Trigonal TaNb2W3C3 from first principles

The starting structure is that of Nb2C (P-3m1), with 1/2 of the Nb replaced by W and 1/6 of the Nb replaced by Ta in one ordered arrangement.

The geometry is from r2SCAN (our DFT code, 500 eV cutoff) under symmetry constraints. Values from PBEsol (our DFT code) follow a separate relaxation.

Computing times, on virtual CPUs of a shared AMD EPYC server
Method | k-points | One run
r2SCAN (our DFT code) | 12×12×2 | 46 s on 1 CPU
PBEsol (our DFT code) | 12×12×2 | 27 s on 1 CPU
MGGAC (VASP) | 12×12×2 | not given
rSCAN (VASP) | 12×12×2 | not given
HSE06 (our DFT code) | 11×11×2 | 65 s on 4 CPUs
HSEsol (our DFT code) | 11×11×2 | 56 s on 4 CPUs
One run is the wall time to compute the 9-atom cell from scratch, at fixed geometry with those k-points, plus any analysis of its bands, orbitals and charges, which differs between methods.

The formation energy's elemental references include diamond-cubic C. The resistivity is only the part that phonons cause in a perfect, ordered crystal, by the Boltzmann equation with harmonic phonons and no thermal expansion. In tests, half of 74 compounds measured 1.1 to 2 times r2SCAN's value, or 1.2 to 2.1 times PBEsol's, in part from their defects. A quarter measured more, carbides often several times as much, and a few about a third less than was computed. Spin-orbit coupling is left out, and can matter with Ta or W: in tests with Ta, W, Re, Ir and Pt, leaving it out put the resistivity 4 to 36% low. The mean over directions is the inverse of the mean conductivity, and is near a polycrystal's value.

The crystal is trigonal (P3m1). Its primitive cell in JSON:
{"lattice_angstrom": [[3.0927, 0.0, 0.0], [-1.5463, 2.6784, 0.0], [0.0, 0.0, 14.3255]], "species": ["C", "C", "C", "Nb", "Nb", "Ta", "W", "W", "W"], "fractional": [[0.3333, 0.6667, 0.0052], [0.3333, 0.6667, 0.3256], [0.3333, 0.6667, 0.6711], [0.6667, 0.3333, 0.4126], [0.0, 0.0, 0.9181], [0.0, 0.0, 0.5846], [0.0, 0.0, 0.2445], [0.6667, 0.3333, 0.0862], [0.6667, 0.3333, 0.7521]]}

Formation energy (eV/atom): r2SCAN gives −0.359, PBEsol gives −0.356
Volume per atom (Å³): r2SCAN gives 13.18, PBEsol gives 12.99
Resistivity from phonons at 300 K (mean over directions), in μΩ cm: r2SCAN gives 19.0, PBEsol gives 15.7
Bulk modulus (GPa): PBEsol gives 287

It has no band gap in r2SCAN, and the states at the Fermi level are mainly W d and Nb d. It has none in HSE06 or HSEsol either.

At 0 K, r2SCAN finds no imaginary vibration in a supercell of 450 atoms.